Tetragonal LiCa2SbO from first principles

This crystal was built from LiCa2PO (P4/mmm) by replacing P by Sb.

Method
The geometry is from r2SCAN (VASP, 520 eV cutoff) under symmetry constraints. Single-point runs followed with the hybrid HSE06 (VASP).

Computing times, on virtual CPUs of a shared Intel Xeon server
Method | k-points | One run
r2SCAN (VASP) | 5×5×6 | not given
r2SCAN+D3(BJ) (GPAW) | 5×5×6 | 2.8 min on 2 CPUs
TASK (VASP) | 5×5×6 | not given
HSE06 (VASP) | 3×3×4 | not given
CAM-B3LYP (VASP) | 3×3×4 | not given
One run is the wall time to compute the 5-atom cell from scratch, at fixed geometry with those k-points, plus any analysis of its bands, orbitals and charges, which differs between methods.

Spin-orbit coupling is left out of the gap, though the crystal holds Sb. A mobility here is the drift mobility that phonons alone allow, with no impurities, defects or alloy disorder; a Hall mobility can be 0.6 to 2 times that. It is from the Boltzmann equation at the r2SCAN geometry, with bands fitted to a separate HSE06 run and spin–orbit coupling added. The phonons and couplings are PBEsol's, as the program for them takes no meta-GGA. The phonons are adjusted to match the speeds of sound and zone-centre vibrations of r2SCAN (VASP), and PBEsol's permittivity is lowered by a rule tuned to measured ones. In tests with r2SCAN the mobility was 0.7 to 1.2 times the highest measured one for the purest crystals (Si, Ge, GaAs and InP). Across 33 crystals this ratio was typically 1.3, as it was with PBEsol, and between 0.8 and 5 in four cases out of five. A change of under about 10% can be numerical.

Properties
Property | r2SCAN | HSE06
Band gap (eV) | 0.64 | 0.97
Formation energy (eV/atom) | −1.915 | n/a
Volume per atom (Å³) | 19.89 | n/a
Electron mobility at 300 K (mean over directions), in cm²/(V s) | 272 | n/a

In r2SCAN the gap is direct; the valence edge is mainly Sb p; the conduction edge is mainly Ca d. CAM-B3LYP typically makes a semiconductor's gap 2.5 eV too wide. The hybrid CAM-B3LYP in the program VASP disagrees on the band gap, giving 3.57 eV. Local-orbital PBEsol+D3 in the program SIESTA disagrees on the band gap, giving 0.19 eV.

Stability
At 0 K, r2SCAN finds no imaginary vibration at the zone centre.

Structure
The crystal is tetragonal (P4/mmm). Its primitive cell in extended XYZ format, in Å:
5
Lattice="4.7746 0 0 0 4.7746 0 0 0 4.362" pbc="T T T"
Li 0 0 0
O 0 0 2.181
Sb 2.387 2.387 0
Ca 0 2.387 2.181
Ca 2.387 0 2.181